In8As3Sb5 (C222)

In8As3Sb5 was derived from In8P3Sb5 (C222; itself made from InSb by substitution) by replacing P by As.

Method
Structure relaxed by r2SCAN in the program VASP. Also run on that structure: the hybrid HSE06 (VASP). Relaxed separately: PBEsol (VASP) and the machine-learned potential SevenNet-l3i5.

Computing times, on virtual CPUs of a shared AMD EPYC server
Method | k-points | One run
r2SCAN (VASP) | 10×10×1 | 3.7 min on 16 CPUs
PBEsol (VASP) | 10×10×1 | 3 min on 12 CPUs
MS0 (VASP) | 10×10×1 | 6.1 min on 12 CPUs
HSE06 (VASP) | 10×10×1 | 3 h on 16 CPUs
SevenNet-l3i5 | n/a | 1 s on 1 CPU
One run is the wall time to compute the 16-atom cell from scratch, at fixed geometry with those k-points, plus any analysis of its bands, orbitals and charges, which differs between methods. HSE06 (VASP) takes its exact exchange from every second k-point along each axis.

A machine-learned potential finds that this structure, once disturbed, distorts and gains at least 15 meV per atom. HSE06 tends to make a metal's bands too wide and its moments too large, so a GGA is often nearer to measurement. The density of states is a broadened average over interpolated bands, and can be 20% or more from the value at the Fermi level itself. The k-mesh alone can make changes of about 3% in the density of states, so its trend here is hardly resolved.

Properties
Property | Method and value
Formation energy (eV/atom) | r2SCAN gives −0.013, PBEsol gives 0.010, SevenNet-l3i5 gives 0.015
Volume per atom (Å³) | r2SCAN gives 25.81, PBEsol gives 25.05, SevenNet-l3i5 gives 26.56
Density of states within 0.4 eV of E_F (states/eV per atom) | r2SCAN gives 0.40, HSE06 gives 0.35, PBEsol gives 0.42

It has no band gap in r2SCAN. It has none in HSE06 either.

Stability
At 0 K, SevenNet-l3i5 finds a vibration that is very soft or unstable.

Structure
The crystal is orthorhombic (C222). Its primitive cell in extended XYZ format, in Å:
16
Lattice="1.6078 -4.0003 0 1.6078 4.0003 0 0 0 32.1073" pbc="T T T"
As 0 0 19.803
As 0 0 12.304
As 1.608 0 16.054
In 0.804 -2 21.607
In 0.804 2 25.833
In 0.804 -2 30.015
In 0.804 2 2.092
In 0.804 -2 6.275
In 0.804 2 10.501
In 0.804 -2 14.195
In 0.804 2 17.912
Sb 1.608 0 23.76
Sb 0 0 27.926
Sb 1.608 0 0
Sb 0 0 4.181
Sb 1.608 0 8.347